Relaxed structures: Bi2SSeTe

Sheets with different numbers of (0001) layers were taken from layered Bi2SSeTe, stacked as in the bulk. Each sheet stands free in vacuum, and its atoms and in-plane lattice relaxed.

A sheet of Bi2SSeTe (R3m), 2 layers, relaxed in PBE+D3(BJ) (VASP):
10
Lattice="4.1585 0 0 -2.0792 3.6013 0 0 0 29.4721" pbc="T T F"
Te 2.079 1.2 6.446
Bi 0 2.401 8.281
S 0 0 10.048
Bi 2.079 1.2 11.823
Se 0 2.401 13.394
Te 0 0 16.08
Bi 2.079 1.2 17.918
S 0 2.401 19.682
Bi 0 0 21.469
Se 2.079 1.2 23.027

A sheet of Bi2SSeTe (R3m), 3 layers, relaxed in PBE+D3(BJ) (VASP):
15
Lattice="4.1607 0 0 -2.0803 3.6032 0 0 0 39.0277" pbc="T T F"
Te 2.08 1.201 6.406
Bi 0 2.402 8.239
S 0 0 10.006
Bi 2.08 1.201 11.776
Se 0 2.402 13.348
Te 0 0 16.044
Bi 2.08 1.201 17.879
S 0 2.402 19.646
Bi 0 0 21.417
Se 2.08 1.201 22.987
Te 0 2.402 25.681
Bi 0 0 27.518
S 2.08 1.201 29.282
Bi 0 2.402 31.067
Se 0 0 32.625
